CuRhI6 (C2/m)

This crystal was built from CuIrCl6 (C2/m) by replacing Cl by I, then replacing Ir by Rh.

Structure relaxed by r2SCAN+D3(BJ) in the program VASP. Relaxed separately: rev-vdW-DF2 (VASP).

Computing times, on virtual CPUs of a shared AMD EPYC server
Method | k-points | One run
r2SCAN+D3(BJ) (VASP) | 7×7×6 | not given
rev-vdW-DF2 (VASP) | 7×7×6 | not given
PBEsol+DMFT (w2dynamics) | 6×6×6 | 21 min on 8 CPUs
One run is the wall time to compute the 8-atom cell from scratch, at fixed geometry with those k-points, plus any analysis of its bands, orbitals and charges, which differs between methods. DMFT's k-points and times are for primitive cells, which can have fewer atoms, and one run covers its bands and all the iterations of its loop.

The formation energy's elemental references include the I2 molecule. The density of states is a broadened average over interpolated bands, and can be 20% or more from the value at the Fermi level itself.

Property | r2SCAN+D3(BJ) | rev-vdW-DF2
Formation energy (eV/atom) | −0.431 | −0.457
Volume per atom (Å³) | 32.33 | 31.62
Density of states at E_F (states/eV per atom) | 0.66 | 0.74

It has no band gap in r2SCAN+D3(BJ), and the states at the Fermi level are mainly I p. The hybrid HSE06+D3(BJ) in the program VASP has no result, as it failed a test of convergence. Dynamical mean-field theory (PBEsol+DMFT in w2dynamics; U = 9.4 eV and J = 0.98 eV on Cu d; U = 4.5 eV and J = 0.67 eV on Rh d; a static U of 3 eV on I p) describes the paramagnet at 600 K. Such results depend on U and J, and some true Mott insulators stay metals. The paramagnet is a Fermi liquid. It has a mass enhancement of 1.0 and no large unscreened d moment.

{"space_group": "C2/m (No. 12)", "abc_angstrom": [7.11, 11.286, 7.136], "angles": [90, 115.38, 90], "sites": [["I", "4i", 0.7191, 0, 0.2742], ["I", "8j", 0.2396, 0.1598, 0.2462], ["Cu", "2a", 0, 0, 0], ["Rh", "2d", 0, 0.5, 0.5]]}